Relaxed structures: Ba2LaRuO6

In Ba2LaRuO6, one O atom in 24 (site 3 of 3) was replaced by N, F or Se. All runs used one cell of 40 atoms, in which the atoms and the lattice relaxed.

Ba2LaRuO6 (P-1), spin-polarized, not the ground state, relaxed in r2SCAN+D3(BJ)-ATM:
{"group": "P-1", "cell": {"a": 6.011, "b": 6.012, "c": 6.047, "alpha": 60.34, "beta": 60.65, "gamma": 60.16}, "sites": [["Ba", "2i", 0.2489, 0.2486, 0.2557], ["La", "1a", 0, 0, 0], ["O", "2i", 0.2421, 0.3036, 0.6992], ["O", "2i", 0.2503, 0.7615, 0.6927], ["O", "2i", 0.3278, 0.7254, 0.2197], ["Ru", "1h", 0.5, 0.5, 0.5]]}

Ba2LaRuO6 (P-1), spin-polarized, not the ground state, relaxed in HISS:
{"group": "P-1", "cell": {"a": 5.989, "b": 5.99, "c": 6.021, "alpha": 60.31, "beta": 60.55, "gamma": 60.14}, "sites": [["Ba", "2i", 0.2489, 0.2487, 0.2555], ["La", "1a", 0, 0, 0], ["O", "2i", 0.245, 0.3034, 0.6999], ["O", "2i", 0.2527, 0.7587, 0.6927], ["O", "2i", 0.3264, 0.7235, 0.2238], ["Ru", "1h", 0.5, 0.5, 0.5]]}

N substituting for O (site 3 of 3) in Ba2LaRuO6 (P-1), 1 in 24, spin-polarized, not the ground state, relaxed in r2SCAN:
40
Lattice="-0.0356 6.9695 5.0022 -6.0485 -3.4939 4.9863 9.0271 1.7522 4.9936" pbc="T T T"
O 0.161 1.783 1.516
Ru -0.001 3.474 2.506
Ba -0.003 -0.008 3.603
O 1.182 2.773 3.902
La 2.99 1.737 5.007
O 4.811 0.666 6.111
O 1.746 5.934 6.103
N -1.162 0.659 6.215
Ba 5.998 3.497 6.164
Ba -3.088 -1.812 6.267
Ba -0.003 3.555 6.279
O 0.163 -1.739 6.534
O -4.464 0.668 6.525
O 1.565 0.693 6.517
O -2.843 3.494 6.538
O 3.119 3.553 6.522
O -1.504 5.921 6.503
O 4.494 5.945 6.513
Ru -0.135 0.052 7.376
Ru -3.042 5.214 7.501
Ru 2.949 5.245 7.486
O 2.77 6.942 8.449
O 4.495 -0.714 8.483
O 5.868 1.694 8.475
O 7.483 4.509 8.488
O 1.396 4.552 8.459
O -1.528 -0.759 8.558
O -0.137 1.678 8.553
Ba -3.071 1.743 8.737
Ba 2.9 1.701 8.686
Ba 5.976 7.052 8.698
O 1.202 -0.697 8.852
O -1.836 4.55 8.895
O 4.122 4.579 8.907
La 2.945 -1.724 9.933
La 5.873 3.554 9.907
La -0.044 3.487 10
O 1.788 2.433 11.103
Ba 2.903 5.262 11.305
O 2.823 3.413 13.467

N substituting for O (site 3 of 3) in Ba2LaRuO6 (P-1), 1 in 24, spin-polarized, not the ground state, relaxed in PBEsol:
40
Lattice="-0.0385 6.9025 4.9769 -5.9878 -3.4594 4.9638 8.9304 1.7346 4.9635" pbc="T T T"
O 0.17 1.746 1.524
Ru -0.004 3.439 2.492
Ba -0.011 -0.006 3.582
O 1.15 2.757 3.91
La 2.958 1.72 4.982
O 4.774 0.654 6.044
O 1.74 5.868 6.041
N -1.142 0.648 6.144
Ba 5.932 3.465 6.158
Ba -3.052 -1.791 6.253
Ba -0.006 3.513 6.265
O 0.171 -1.736 6.522
O -4.401 0.654 6.507
O 1.565 0.675 6.502
O -2.81 3.445 6.524
O 3.099 3.498 6.505
O -1.467 5.855 6.483
O 4.472 5.877 6.493
Ru -0.126 0.046 7.347
Ru 2.916 5.194 7.448
Ru -3.015 5.165 7.464
O 4.412 -0.692 8.418
O 5.786 1.698 8.404
O 1.353 4.516 8.401
O 7.371 4.477 8.419
O 2.723 6.893 8.39
O -1.548 -0.738 8.488
O -0.162 1.684 8.48
Ba 2.877 1.69 8.635
Ba 5.908 6.968 8.646
Ba -3.039 1.721 8.681
O 1.155 -0.67 8.829
O -1.84 4.517 8.88
O 4.062 4.542 8.886
La 2.915 -1.711 9.884
La 5.819 3.512 9.864
La -0.047 3.453 9.951
O 1.776 2.398 11.011
Ba 2.882 5.205 11.253
O 2.766 3.403 13.372

N substituting for O (site 3 of 3) in Ba2LaRuO6 (P-1), 1 in 24, spin-polarized, not the ground state, relaxed in r2SCAN+D3(BJ)-ATM:
40
Lattice="-0.0362 6.953 4.9947 -6.0366 -3.4834 4.9765 9.007 1.7495 4.9828" pbc="T T T"
O 0.163 1.779 1.513
Ru -0.002 3.465 2.502
Ba -0.004 -0.006 3.6
O 1.175 2.765 3.9
La 2.984 1.734 4.997
O 4.803 0.666 6.092
O 1.746 5.92 6.087
N -1.163 0.656 6.194
Ba 5.985 3.488 6.156
Ba -3.08 -1.803 6.257
Ba -0.004 3.545 6.268
O 0.166 -1.731 6.517
O -4.452 0.67 6.518
O 1.562 0.697 6.51
O -2.832 3.485 6.528
O 3.118 3.543 6.51
O -1.499 5.91 6.496
O 4.489 5.932 6.507
Ru -0.136 0.057 7.36
Ru -3.037 5.202 7.488
Ru 2.942 5.234 7.472
O 1.387 4.541 8.438
O 2.757 6.928 8.434
O -1.532 -0.753 8.536
O 4.48 -0.711 8.46
O -0.142 1.677 8.534
O 5.847 1.694 8.457
O 7.462 4.498 8.467
Ba -3.063 1.74 8.721
Ba 2.897 1.703 8.671
Ba 5.963 7.037 8.682
O 1.191 -0.695 8.836
O -1.837 4.542 8.885
O 4.106 4.569 8.897
La 2.938 -1.716 9.913
La 5.86 3.548 9.889
La -0.045 3.482 9.982
O 1.786 2.432 11.076
Ba 2.897 5.251 11.285
O 2.81 3.409 13.442

N substituting for O (site 3 of 3) in Ba2LaRuO6 (P-1), 1 in 24, spin-polarized, not the ground state, relaxed in HISS:
40
Lattice="-0.0287 6.9265 4.9701 -6.0144 -3.474 4.9485 8.9851 1.7451 4.9685" pbc="T T T"
O 0.166 1.787 1.505
Ru 0.003 3.451 2.491
Ba 0.004 -0.01 3.571
O 1.175 2.752 3.864
La 2.981 1.73 4.975
O 4.8 0.664 6.088
Ba 5.973 3.474 6.122
O 1.75 5.898 6.082
Ba -3.076 -1.806 6.224
N -1.134 0.634 6.203
Ba 0.004 3.544 6.233
O 0.174 -1.713 6.475
O -4.446 0.666 6.486
O 1.551 0.702 6.483
O -2.812 3.484 6.493
O 3.113 3.551 6.478
O -1.498 5.888 6.469
O 4.463 5.918 6.485
Ru -0.127 0.056 7.326
Ru 2.941 5.214 7.44
Ru -3.017 5.181 7.45
O 4.494 -0.715 8.424
O 5.841 1.671 8.428
O 1.409 4.518 8.394
O 7.468 4.476 8.435
O 2.758 6.883 8.401
O -1.514 -0.757 8.488
O -0.137 1.659 8.496
Ba 2.887 1.689 8.631
Ba 5.962 7.032 8.641
Ba -3.051 1.736 8.678
O 1.205 -0.707 8.796
O -1.822 4.525 8.825
O 4.101 4.55 8.843
La 5.841 3.543 9.839
La 2.939 -1.711 9.869
La -0.035 3.465 9.934
O 1.794 2.419 11.048
Ba 2.889 5.237 11.239
O 2.822 3.375 13.388

N substituting for O (site 3 of 3) in Ba2LaRuO6 (P-1), 1 in 24, spin-polarized, not the ground state, relaxed in HSE06:
40
Lattice="-0.0267 6.9444 4.9858 -6.0272 -3.4853 4.9649 9.0086 1.7488 4.989" pbc="T T T"
O 0.173 1.781 1.512
Ru 0.003 3.461 2.498
Ba 0.004 -0.01 3.575
O 1.18 2.762 3.888
La 2.988 1.734 4.994
O 4.815 0.666 6.102
Ba 5.987 3.484 6.143
O 1.759 5.911 6.089
Ba -3.084 -1.813 6.249
N -1.139 0.637 6.21
Ba 0.004 3.555 6.26
O 0.183 -1.729 6.51
O -4.443 0.664 6.506
O 1.571 0.696 6.513
O -2.815 3.482 6.514
O 3.125 3.548 6.506
O -1.487 5.898 6.491
O 4.488 5.929 6.509
Ru -0.123 0.054 7.354
Ru -3.022 5.193 7.473
Ru 2.951 5.227 7.465
O 1.403 4.534 8.422
O 2.763 6.912 8.425
O -1.517 -0.759 8.526
O 4.496 -0.716 8.453
O -0.128 1.665 8.529
O 5.857 1.681 8.457
O 7.48 4.489 8.465
Ba -3.056 1.738 8.699
Ba 2.896 1.69 8.66
Ba 5.979 7.048 8.671
O 1.211 -0.712 8.839
O -1.826 4.531 8.864
O 4.112 4.562 8.885
La 2.95 -1.719 9.905
La 5.858 3.55 9.873
La -0.033 3.475 9.969
O 1.803 2.421 11.077
Ba 2.901 5.248 11.282
O 2.83 3.391 13.431

F substituting for O (site 3 of 3) in Ba2LaRuO6 (P-1), 1 in 24, spin-polarized, not the ground state, relaxed in r2SCAN:
40
Lattice="-0.0351 6.9569 5.0097 -6.0389 -3.4843 4.9888 9.0294 1.7417 5.0122" pbc="T T T"
O 0.149 1.78 1.516
Ru -0.015 3.473 2.509
Ba 0.012 -0.014 3.625
O 1.184 2.77 3.905
La 2.995 1.739 5.006
F -1.192 0.673 5.993
O 4.813 0.703 6.117
O 1.744 5.931 6.134
Ba -3.065 -1.788 6.273
Ba -0.008 3.531 6.282
Ba 5.996 3.482 6.338
O -4.489 0.693 6.518
O -2.872 3.511 6.523
O 3.125 3.536 6.515
O -1.5 5.925 6.52
O 4.507 5.931 6.516
O 0.173 -1.703 6.551
O 1.552 0.676 6.555
Ru -3.048 5.215 7.508
Ru 2.967 5.224 7.503
Ru 0.044 -0.042 7.58
O -1.59 -0.687 8.445
O -0.218 1.695 8.441
O 4.467 -0.711 8.492
O 5.858 1.692 8.513
O 1.43 4.515 8.495
O 7.469 4.502 8.518
O 2.813 6.911 8.497
Ba 2.987 1.744 8.718
Ba -3.077 1.751 8.747
Ba 5.979 6.953 8.73
O -1.841 4.525 8.905
O 4.185 4.52 8.892
O 1.158 -0.685 8.953
La -0.041 3.475 10.005
La 5.922 3.519 9.982
O 1.766 2.423 11.115
Ba 2.967 5.215 11.291
O 2.812 3.426 13.494
La 2.956 5.214 15

F substituting for O (site 3 of 3) in Ba2LaRuO6 (P-1), 1 in 24, spin-polarized, not the ground state, relaxed in r2SCAN+D3(BJ)-ATM:
40
Lattice="-0.0371 6.9414 5.0028 -6.0271 -3.4738 4.9805 9.0086 1.7382 5.0012" pbc="T T T"
O 0.152 1.774 1.516
Ru -0.015 3.465 2.505
Ba 0.01 -0.013 3.622
O 1.177 2.766 3.904
La 2.988 1.736 4.997
F -1.19 0.674 5.981
O 4.805 0.702 6.099
O 1.742 5.917 6.118
Ba -3.058 -1.78 6.261
Ba -0.01 3.521 6.272
Ba 5.982 3.474 6.324
O 0.174 -1.698 6.538
O -4.477 0.694 6.512
O 1.547 0.679 6.544
O -2.864 3.502 6.515
O 3.121 3.527 6.506
O -1.495 5.913 6.514
O 4.5 5.918 6.51
Ru -3.044 5.205 7.497
Ru 2.958 5.213 7.491
Ru 0.04 -0.039 7.566
O -1.594 -0.682 8.426
O -0.224 1.695 8.428
O 4.451 -0.707 8.47
O 5.839 1.692 8.495
O 1.42 4.505 8.476
O 7.448 4.492 8.499
O 2.799 6.898 8.481
Ba -3.072 1.749 8.731
Ba 2.976 1.741 8.703
Ba 5.964 6.94 8.715
O 1.151 -0.68 8.941
O -1.844 4.518 8.897
O 4.168 4.513 8.883
La -0.044 3.469 9.988
La 5.906 3.513 9.964
O 1.763 2.419 11.09
Ba 2.957 5.206 11.272
O 2.797 3.423 13.468
La 2.945 5.205 14.973

Se substituting for O (site 3 of 3) in Ba2LaRuO6 (P-1), 1 in 24, spin-polarized, not the ground state, relaxed in r2SCAN:
40
Lattice="0.0135 6.9281 5.0505 -5.991 -3.5125 5.0306 9.1795 1.6561 5.2536" pbc="T T T"
O 0.187 1.818 1.424
Ba 0.025 -0.027 3.387
O 1.299 2.753 3.816
La 3.006 1.651 5.197
Se -1.057 0.587 6.162
O 4.899 0.61 6.347
O 1.803 5.892 6.264
Ba -3.085 -1.859 6.417
Ba 0.045 3.568 6.436
O -4.5 0.719 6.463
O -2.908 3.495 6.484
Ba 6.043 3.462 6.46
O -1.468 5.831 6.458
O 3.151 3.5 6.653
O 4.548 5.933 6.652
O 1.875 0.496 7.008
Ru 3.035 5.185 7.641
Ru 0.315 -0.196 7.967
O 1.492 4.486 8.635
O 2.861 6.87 8.634
O 4.676 -0.819 8.744
O 6.026 1.6 8.656
Ba -2.921 1.658 8.732
O 7.636 4.413 8.673
O -1.296 -0.867 8.891
O 0.081 1.537 8.886
O -1.716 4.413 8.857
Ba 3.128 1.625 9.02
O 4.249 4.488 9.012
Ba 6.158 6.89 9.031
O 1.419 -0.828 9.403
La -5.914 3.376 10.022
La 5.997 3.476 10.087
La 0.088 3.485 10.24
O 1.932 2.359 11.387
Ba 3.204 5.082 11.601
O 0.519 5.035 12.061
Ru 3.183 1.626 12.744
Ru 6.175 6.829 12.754
O 3.067 3.279 13.773

Se substituting for O (site 3 of 3) in Ba2LaRuO6 (P-1), 1 in 24, spin-polarized, not the ground state, relaxed in PBEsol (doubtful):
40
Lattice="0.0154 6.8573 5.0315 -5.9244 -3.4803 5.0144 9.0704 1.6443 5.2305" pbc="T T T"
O 0.193 1.784 1.421
Ba 0.016 -0.03 3.363
O 2.79 -0.037 3.559
O 1.277 2.731 3.811
La 2.96 1.635 5.187
Se -1.037 0.576 6.129
O 1.804 5.82 6.22
O 4.844 0.6 6.297
Ba -3.044 -1.844 6.439
O -4.421 0.695 6.444
Ba 5.973 3.433 6.43
O -1.431 5.757 6.429
O -2.864 3.434 6.474
Ba 0.052 3.525 6.454
O 3.134 3.443 6.661
O 4.527 5.87 6.662
O 1.856 0.501 6.987
Ru 3.001 5.132 7.62
Ru 0.294 -0.187 7.943
O 5.953 1.608 8.593
O 1.445 4.447 8.59
O 7.527 4.378 8.62
O 4.595 -0.795 8.689
Ba -2.894 1.636 8.664
O -1.704 4.375 8.835
O -1.31 -0.854 8.854
O 0.062 1.536 8.853
Ba 3.093 1.609 8.977
O 4.176 4.458 9.018
Ba 6.09 6.823 8.986
O 1.4 -0.824 9.367
La -5.831 3.331 9.989
La 5.926 3.443 10.04
La 0.081 3.457 10.212
O 1.913 2.334 11.321
Ba 3.165 5.036 11.576
O 0.504 4.975 12.018
Ru 3.145 1.61 12.687
Ru 6.104 6.761 12.697
O 3.024 3.266 13.692

Se substituting for O (site 3 of 3) in Ba2LaRuO6 (P-1), 1 in 24, spin-polarized, not the ground state, relaxed in r2SCAN+D3(BJ)-ATM:
40
Lattice="0.0131 6.9103 5.0426 -5.9782 -3.5031 5.0227 9.1557 1.6538 5.2418" pbc="T T T"
O 0.189 1.813 1.419
Ba 0.024 -0.026 3.376
O 1.291 2.747 3.815
La 2.994 1.647 5.187
Se -1.052 0.581 6.142
O 1.802 5.873 6.246
O 4.885 0.607 6.329
Ba -3.074 -1.855 6.406
Ba 0.047 3.553 6.427
O -1.465 5.816 6.446
O -4.486 0.717 6.458
O -2.896 3.481 6.479
Ba 6.025 3.455 6.451
O 3.147 3.487 6.647
O 4.541 5.919 6.644
O 1.87 0.498 6.997
Ru 3.027 5.172 7.627
Ru 0.31 -0.192 7.953
O 6.006 1.601 8.636
O 1.484 4.476 8.619
O 2.849 6.857 8.615
O 4.659 -0.814 8.724
Ba -2.911 1.654 8.717
O 7.613 4.401 8.654
O -1.716 4.407 8.848
O -1.302 -0.861 8.871
O 0.071 1.542 8.863
Ba 3.12 1.624 9.004
O 4.234 4.482 9.003
Ba 6.141 6.871 9.015
O 1.41 -0.817 9.392
La -5.901 3.367 10.004
La 5.98 3.469 10.07
La 0.085 3.482 10.224
O 1.925 2.355 11.362
Ba 3.195 5.07 11.58
O 0.518 5.021 12.044
Ru 3.171 1.624 12.72
Ru 6.157 6.813 12.731
O 3.049 3.275 13.745

Se substituting for O (site 3 of 3) in Ba2LaRuO6 (P-1), 1 in 24, spin-polarized, not the ground state, relaxed in HISS:
40
Lattice="0.0154 6.8844 5.0105 -5.9554 -3.4919 4.9906 9.1358 1.6414 5.2212" pbc="T T T"
O 0.182 1.816 1.421
Ba 0.028 -0.027 3.372
O 1.291 2.739 3.774
La 3.001 1.64 5.158
Se -1.063 0.583 6.132
O 1.797 5.85 6.233
O 4.883 0.592 6.322
Ba -3.07 -1.851 6.36
O -4.491 0.714 6.411
Ba 6.019 3.434 6.411
O -2.894 3.485 6.434
Ba 0.044 3.543 6.388
O -1.471 5.795 6.415
O 3.136 3.488 6.609
O 4.513 5.89 6.602
O 1.851 0.49 6.948
Ru 3.023 5.151 7.585
Ru 0.326 -0.2 7.91
O 6 1.572 8.595
O 7.614 4.384 8.612
O 1.502 4.46 8.57
O 2.854 6.817 8.563
O 4.674 -0.822 8.687
Ba -2.902 1.649 8.666
O -1.255 -0.865 8.833
O 0.099 1.509 8.817
O -1.705 4.386 8.775
O 4.231 4.462 8.932
Ba 3.12 1.607 8.951
Ba 6.133 6.842 8.963
O 1.432 -0.823 9.312
La -5.878 3.351 9.948
La 5.97 3.451 10.011
La 0.098 3.455 10.164
O 1.937 2.335 11.321
Ba 3.195 5.046 11.518
O 0.519 5.015 11.968
Ru 3.174 1.611 12.652
Ru 6.15 6.779 12.664
O 3.063 3.241 13.673

Se substituting for O (site 3 of 3) in Ba2LaRuO6 (P-1), 1 in 24, spin-polarized, not the ground state, relaxed in HSE06:
40
Lattice="0.0177 6.8995 5.0339 -5.9679 -3.5005 5.0126 9.156 1.6473 5.2467" pbc="T T T"
O 0.194 1.812 1.424
Ba 0.029 -0.026 3.382
O 1.303 2.747 3.792
La 3.005 1.65 5.184
Se -1.054 0.583 6.153
O 4.896 0.601 6.337
O 1.801 5.868 6.261
Ba -3.077 -1.85 6.413
O -4.489 0.718 6.436
Ba 6.028 3.445 6.44
Ba 0.045 3.553 6.442
O -1.458 5.804 6.444
O -2.896 3.485 6.455
O 3.146 3.49 6.646
O 4.534 5.907 6.645
O 1.864 0.494 6.989
Ru 3.031 5.163 7.626
Ru 0.329 -0.201 7.951
O 6.01 1.581 8.63
O 7.625 4.394 8.644
O 1.497 4.47 8.615
O 2.857 6.838 8.613
O 4.673 -0.827 8.716
Ba -2.913 1.657 8.679
O -1.706 4.385 8.815
O -1.269 -0.867 8.872
O 0.094 1.52 8.862
Ba 3.126 1.609 8.994
O 4.242 4.469 8.985
Ba 6.152 6.862 9.006
O 1.432 -0.827 9.371
La -5.883 3.355 9.991
La 5.989 3.457 10.054
La 0.094 3.463 10.213
O 1.942 2.341 11.358
Ba 3.203 5.059 11.573
O 0.526 5.02 12.028
Ru 3.184 1.617 12.706
Ru 6.166 6.795 12.718
O 3.069 3.259 13.729
